Crystal record: LaPrCu2O6 (R-3)

This crystal was derived from LaCuO3 (R-3c) by making a 2 + 2 superlattice of La and Pr (0001) planes.

How was it computed?
PBEsol: plane-wave DFT (VASP), gave the structure
SevenNet-l3i5: machine-learned potential, relaxed for itself

Computing times, on virtual CPUs of a shared Intel Xeon server
Method | k-points | One run
PBEsol (VASP) | 7×7×7 | not given
SevenNet-l3i5 | n/a | 1.3 s on 1 CPU
PBEsol+DMFT (w2dynamics) | 8×8×8 | 20 min on 16 CPUs
One run is the wall time to compute the 20-atom cell from scratch, at fixed geometry with those k-points, plus any analysis of its bands, orbitals and charges, which differs between methods. DMFT's k-points and times are for primitive cells, which can have fewer atoms, and one run covers its bands and all the iterations of its loop.

PBEsol often misses the gap of magnetic compounds like this one. PBEsol: Without U the 4f levels lie too near the Fermi level. The density of states is a broadened average over interpolated bands, and can be 20% or more from the value at the Fermi level itself. The spins were started parallel, and another order may lie lower.

Where are the atoms?
data_LaPrCu2O6
_symmetry_space_group_name_H-M 'R-3'
_symmetry_Int_Tables_number 148
_cell_length_a 5.487
_cell_length_b 5.487
_cell_length_c 25.735
_cell_angle_alpha 90
_cell_angle_beta 90
_cell_angle_gamma 120
loop_
_atom_site_label
_atom_site_fract_x
_atom_site_fract_y
_atom_site_fract_z
O1 0.0756 0.3307 0.2069
O2 0.3294 0.1008 0.0433
Cu1 0 0 0
Cu2 0 0 0.5
Cu3 0 0 0.2485
Pr1 0 0 0.1239
La1 0 0 0.3743

What does the calculation predict?
Property | PBEsol | SevenNet-l3i5
Formation energy (eV/atom) | −2.120 | −1.974
Spin moment per atom (μB) | 0.15 | n/a
Volume per atom (Å³) | 11.18 | 11.71
Density of states within 0.4 eV of E_F (states/eV per atom) | 0.81 | n/a

It has no band gap in PBEsol, and the states at the Fermi level are mainly Pr f. Dynamical mean-field theory (PBEsol+DMFT in w2dynamics; U = 9.4 eV and J = 0.98 eV on Cu d; a static U of 8 eV on O p; no 4f states) describes the paramagnet at 600 K. Such results depend on U and J, and some true Mott insulators stay metals. The paramagnet is a Fermi liquid. It has a mass enhancement of 1.3 and no large unscreened d moment.

What is known of its stability?
At 0 K, SevenNet-l3i5 finds it unstable, with imaginary vibration at the zone centre (down to 45i cm⁻¹).